Relaxed structures: MgCd3Se2Te2

In MgCd3Se2Te2, every Mg atom was replaced by Be or Zn. Each began in the structure of MgCd3Se2Te2, and the atoms and the lattice relaxed within its symmetry.

MgCd3Se2Te2 (P3m1), relaxed in PBE (VASP):
{"group": "P3m1", "cell": {"a": 4.507, "c": 14.684}, "sites": [["Cd", "1b", "1/3", "2/3", 0.0156], ["Cd", "1c", "2/3", "1/3", 0.2541], ["Cd", "1c", "2/3", "1/3", 0.7477], ["Mg", "1b", "1/3", "2/3", 0.4811], ["Se", "1b", "1/3", "2/3", 0.199], ["Se", "1c", "2/3", "1/3", 0.4377], ["Te", "1b", "1/3", "2/3", 0.6739], ["Te", "1c", "2/3", "1/3", 0.9425]]}
